Relaxed structures: La2Mo2O7

In La2Mo2O7, one O atom in 28 (next to 4 La) was replaced by N or S. All runs used one cell of 44 atoms, in which the atoms and the lattice relaxed.

La2Mo2O7 (I41/amd), spin-polarized, relaxed in r2SCAN:
{"group": "I4_1/amd", "origin": 2, "cell": {"a": 7.49, "c": 10.592}, "sites": [["La", "8d", 0, 0, 0.5], ["Mo", "8c", 0, 0, 0], ["O", "4b", 0, 0.25, 0.375], ["O", "8e", 0, 0.25, 0.0783], ["O", "16g", 0.2032, 0.0468, 0.875]]}

La2Mo2O7 (I41/amd), spin-polarized, relaxed in PBEsol:
{"group": "I4_1/amd", "origin": 2, "cell": {"a": 7.437, "c": 10.518}, "sites": [["La", "8d", 0, 0, 0.5], ["Mo", "8c", 0, 0, 0], ["O", "4b", 0, 0.25, 0.375], ["O", "8e", 0, 0.25, 0.0787], ["O", "16g", 0.2036, 0.0464, 0.875]]}

La2Mo2O7 (I41/amd), spin-polarized, relaxed in HSE06:
{"group": "I4_1/amd", "origin": 2, "cell": {"a": 7.462, "c": 10.552}, "sites": [["La", "8d", 0, 0, 0.5], ["Mo", "8c", 0, 0, 0], ["O", "4b", 0, 0.25, 0.375], ["O", "8e", 0, 0.25, 0.0768], ["O", "16g", 0.2034, 0.0466, 0.875]]}

N substituting for O (next to 4 La) in La2Mo2O7 (I41/amd), 1 in 28, spin-polarized, relaxed in r2SCAN:
{"group": "P-4m2", "cell": {"a": 7.491, "c": 10.596}, "sites": [["La", "4j", 0, 0.247, 0.6226], ["La", "4k", 0.2497, 0.5, 0.8742], ["Mo", "4j", 0, 0.2499, 0.1247], ["Mo", "4k", 0.2499, 0.5, 0.3746], ["N", "1d", 0, 0, 0.5], ["O", "1b", 0.5, 0.5, 0], ["O", "2e", 0, 0, 0.1974], ["O", "2f", 0.5, 0.5, 0.2968], ["O", "2g", 0, 0.5, 0.0478], ["O", "2g", 0, 0.5, 0.4492], ["O", "2g", 0, 0.5, 0.7527], ["O", "4h", 0.2027, 0.2027, 0], ["O", "4i", 0.3013, 0.3013, 0.5], ["O", "8l", 0.2018, 0.2999, 0.2492]]}

N substituting for O (next to 4 La) in La2Mo2O7 (I41/amd), 1 in 28, spin-polarized, relaxed in PBEsol:
{"group": "P-4m2", "cell": {"a": 7.44, "c": 10.524}, "sites": [["La", "4j", 0, 0.247, 0.6229], ["La", "4k", 0.2496, 0.5, 0.8744], ["Mo", "4j", 0, 0.25, 0.1247], ["Mo", "4k", 0.2499, 0.5, 0.3745], ["N", "1d", 0, 0, 0.5], ["O", "1b", 0.5, 0.5, 0], ["O", "2e", 0, 0, 0.1975], ["O", "2f", 0.5, 0.5, 0.2962], ["O", "2g", 0, 0.5, 0.0463], ["O", "2g", 0, 0.5, 0.4479], ["O", "2g", 0, 0.5, 0.7521], ["O", "4h", 0.2033, 0.2033, 0], ["O", "4i", 0.3017, 0.3017, 0.5], ["O", "8l", 0.2019, 0.2996, 0.2492]]}

N substituting for O (next to 4 La) in La2Mo2O7 (I41/amd), 1 in 28, spin-polarized, relaxed in HSE06:
{"group": "P-4m2", "cell": {"a": 7.467, "c": 10.56}, "sites": [["La", "4j", 0, 0.2479, 0.6217], ["La", "4k", 0.2488, 0.5, 0.8752], ["Mo", "4j", 0, 0.2487, 0.1238], ["Mo", "4k", 0.2496, 0.5, 0.3724], ["N", "1d", 0, 0, 0.5], ["O", "1b", 0.5, 0.5, 0], ["O", "2e", 0, 0, 0.1964], ["O", "2f", 0.5, 0.5, 0.2948], ["O", "2g", 0, 0.5, 0.0459], ["O", "2g", 0, 0.5, 0.4489], ["O", "2g", 0, 0.5, 0.752], ["O", "4h", 0.2032, 0.2032, 0], ["O", "4i", 0.3033, 0.3033, 0.5], ["O", "8l", 0.2033, 0.3025, 0.2511]]}

S substituting for O (next to 4 La) in La2Mo2O7 (I41/amd), 1 in 28, spin-polarized, relaxed in r2SCAN:
{"group": "P-4m2", "cell": {"a": 7.557, "c": 10.7}, "sites": [["La", "4j", 0, 0.2655, 0.6394], ["La", "4k", 0.2539, 0.5, 0.8792], ["Mo", "4j", 0, 0.2503, 0.1251], ["Mo", "4k", 0.2512, 0.5, 0.377], ["O", "1b", 0.5, 0.5, 0], ["O", "2e", 0, 0, 0.1973], ["O", "2f", 0.5, 0.5, 0.2957], ["O", "2g", 0, 0.5, 0.0512], ["O", "2g", 0, 0.5, 0.4588], ["O", "2g", 0, 0.5, 0.7679], ["O", "4h", 0.2044, 0.2044, 0], ["O", "4i", 0.3031, 0.3031, 0.5], ["O", "8l", 0.2045, 0.296, 0.2496], ["S", "1d", 0, 0, 0.5]]}

S substituting for O (next to 4 La) in La2Mo2O7 (I41/amd), 1 in 28, spin-polarized, relaxed in PBEsol:
{"group": "P-4m2", "cell": {"a": 7.5, "c": 10.623}, "sites": [["La", "4j", 0, 0.2652, 0.6393], ["La", "4k", 0.2537, 0.5, 0.8792], ["Mo", "4j", 0, 0.2503, 0.125], ["Mo", "4k", 0.2508, 0.5, 0.3767], ["O", "1b", 0.5, 0.5, 0], ["O", "2e", 0, 0, 0.1985], ["O", "2f", 0.5, 0.5, 0.2956], ["O", "2g", 0, 0.5, 0.0504], ["O", "2g", 0, 0.5, 0.4582], ["O", "2g", 0, 0.5, 0.7679], ["O", "4h", 0.2043, 0.2043, 0], ["O", "4i", 0.3028, 0.3028, 0.5], ["O", "8l", 0.2048, 0.2957, 0.2495], ["S", "1d", 0, 0, 0.5]]}

S substituting for O (next to 4 La) in La2Mo2O7 (I41/amd), 1 in 28, spin-polarized, relaxed in HSE06:
{"group": "P-4m2", "cell": {"a": 7.532, "c": 10.669}, "sites": [["La", "4j", 0, 0.2628, 0.6425], ["La", "4k", 0.2543, 0.5, 0.8794], ["Mo", "4j", 0, 0.2515, 0.1254], ["Mo", "4k", 0.2507, 0.5, 0.3781], ["O", "1b", 0.5, 0.5, 0], ["O", "2e", 0, 0, 0.1978], ["O", "2f", 0.5, 0.5, 0.2977], ["O", "2g", 0, 0.5, 0.0527], ["O", "2g", 0, 0.5, 0.4545], ["O", "2g", 0, 0.5, 0.7672], ["O", "4h", 0.2068, 0.2068, 0], ["O", "4i", 0.304, 0.304, 0.5], ["O", "8l", 0.2063, 0.2964, 0.2498], ["S", "1d", 0, 0, 0.5]]}
